Relaxed structures: Ru4GeSi3

Biaxial strain was applied to Ru4GeSi3 in the (0001) plane. Positive strain is tensile. Indices refer to the conventional cell of the ordered crystal (R3). On the cubic axes of the simpler crystal in which Si and Ge aren't told apart, (0001) is of the type {111}. The atoms and the rest of the lattice relaxed, so that the only stress is the imposed one.

Ru4GeSi3 (R3), -3% biaxial strain in the (0001) plane, relaxed in r2SCAN (VASP):
{"group": "R3", "cell": {"a": 6.484, "c": 8.466}, "sites": [["Ge", "3a", 0, 0, 0.6597], ["Ru", "3a", 0, 0, 0.3684], ["Ru", "9b", 0.0862, 0.675, 0.5463], ["Si", "9b", 0.0487, 0.2689, 0.1111]]}

Ru4GeSi3 (R3), -3% biaxial strain in the (0001) plane, relaxed in PBEsol (GPAW):
{"group": "R3", "cell": {"a": 6.464, "c": 8.443}, "sites": [["Ge", "3a", 0, 0, 0.6592], ["Ru", "3a", 0, 0, 0.3662], ["Ru", "9b", 0.0882, 0.678, 0.5469], ["Si", "9b", 0.0477, 0.2691, 0.1113]]}

Ru4GeSi3 (R3), -4.5% biaxial strain in the (0001) plane, relaxed in r2SCAN (VASP):
{"group": "R3", "cell": {"a": 6.384, "c": 8.574}, "sites": [["Ge", "3a", 0, 0, 0.6592], ["Ru", "3a", 0, 0, 0.3678], ["Ru", "9b", 0.0875, 0.6779, 0.5472], ["Si", "9b", 0.0473, 0.2669, 0.1105]]}

Ru4GeSi3 (R3), -4.5% biaxial strain in the (0001) plane, relaxed in PBEsol (GPAW):
{"group": "R3", "cell": {"a": 6.364, "c": 8.563}, "sites": [["Ge", "3a", 0, 0, 0.6589], ["Ru", "3a", 0, 0, 0.3656], ["Ru", "9b", 0.0895, 0.6807, 0.5478], ["Si", "9b", 0.0464, 0.2672, 0.1107]]}

Ru4GeSi3 (R3), -4.5% biaxial strain in the (0001) plane, other dimensions held, relaxed in r2SCAN (VASP):
{"group": "R3", "cell": {"a": 6.384, "c": 8.293}, "sites": [["Ge", "3a", 0, 0, 0.6584], ["Ru", "3a", 0, 0, 0.3642], ["Ru", "9b", 0.089, 0.6801, 0.5474], ["Si", "9b", 0.0464, 0.2676, 0.1118]]}

Ru4GeSi3 (R3), -4.5% biaxial strain in the (0001) plane, other dimensions held, relaxed in PBEsol (GPAW):
{"group": "R3", "cell": {"a": 6.364, "c": 8.255}, "sites": [["Ge", "3a", 0, 0, 0.658], ["Ru", "3a", 0, 0, 0.3622], ["Ru", "9b", 0.0908, 0.6827, 0.5479], ["Si", "9b", 0.0457, 0.2679, 0.112]]}
